Relaxed structures: Ga2Al2N3As

A uniaxial stress strained Ga2Al2N3As along [001]. Positive strain is tensile. Indices refer to the conventional cell of the ordered crystal (Cm). The atoms and the rest of the lattice relaxed, so that the only stress is the imposed one.

Ga2Al2N3As (Cm), -1.5% uniaxial strain along [001], relaxed in PBE:
{"group": "Cm", "cell": {"a": 12.473, "b": 3.4, "c": 5.805, "beta": 116.95}, "sites": [["Al", "2a", 0.0009, 0.5, 0.1626], ["Al", "2a", 0.2766, 0.5, 0.1483], ["As", "2a", 0.1865, 0, 0.8611], ["Ga", "2a", 0.2474, 0, 0.5447], ["Ga", "2a", 0.4792, 0.5, 0.6579], ["N", "2a", 0.1849, 0.5, 0.3365], ["N", "2a", 0.4272, 0, 0.7659], ["N", "2a", 0.4475, 0.5, 0.273]]}

Ga2Al2N3As (Cm), -0.75% uniaxial strain along [001], relaxed in PBE:
{"group": "Cm", "cell": {"a": 12.489, "b": 3.389, "c": 5.849, "beta": 117.2}, "sites": [["Al", "2a", 0.0005, 0.5, 0.1628], ["Al", "2a", 0.2763, 0.5, 0.1487], ["As", "2a", 0.1868, 0, 0.8595], ["Ga", "2a", 0.2475, 0, 0.5448], ["Ga", "2a", 0.4793, 0.5, 0.6583], ["N", "2a", 0.1849, 0.5, 0.3356], ["N", "2a", 0.4273, 0, 0.7666], ["N", "2a", 0.4474, 0.5, 0.2737]]}

Ga2Al2N3As (Cm), +0.75% uniaxial strain along [001], relaxed in PBE:
{"group": "Cm", "cell": {"a": 12.52, "b": 3.37, "c": 5.938, "beta": 117.66}, "sites": [["Al", "2a", 0.0002, 0.5, 0.8366], ["Al", "2a", 0.2242, 0, 0.8507], ["As", "2a", 0.3124, 0.5, 0.1435], ["Ga", "2a", 0.0205, 0, 0.3407], ["Ga", "2a", 0.2524, 0.5, 0.4551], ["N", "2a", 0.0528, 0, 0.7252], ["N", "2a", 0.0725, 0.5, 0.2322], ["N", "2a", 0.3151, 0, 0.666]]}

Ga2Al2N3As (Cm), +1.5% uniaxial strain along [001], relaxed in PBE:
{"group": "Cm", "cell": {"a": 12.532, "b": 3.36, "c": 5.982, "beta": 117.89}, "sites": [["Al", "2a", 0.0005, 0.5, 0.8362], ["Al", "2a", 0.2244, 0, 0.8504], ["As", "2a", 0.3121, 0.5, 0.1449], ["Ga", "2a", 0.0204, 0, 0.3401], ["Ga", "2a", 0.2523, 0.5, 0.4552], ["N", "2a", 0.0528, 0, 0.7248], ["N", "2a", 0.0724, 0.5, 0.2317], ["N", "2a", 0.3151, 0, 0.6668]]}

Ga2Al2N3As (Cm), +1.5% uniaxial strain along [001], other dimensions held, relaxed in PBE:
{"group": "Cm", "cell": {"a": 12.545, "b": 3.379, "c": 5.982, "beta": 117.79}, "sites": [["Al", "2a", 0.0004, 0.5, 0.8362], ["Al", "2a", 0.2246, 0, 0.8509], ["As", "2a", 0.312, 0.5, 0.1439], ["Ga", "2a", 0.0205, 0, 0.3404], ["Ga", "2a", 0.2523, 0.5, 0.4549], ["N", "2a", 0.053, 0, 0.7253], ["N", "2a", 0.0724, 0.5, 0.2323], ["N", "2a", 0.3149, 0, 0.666]]}
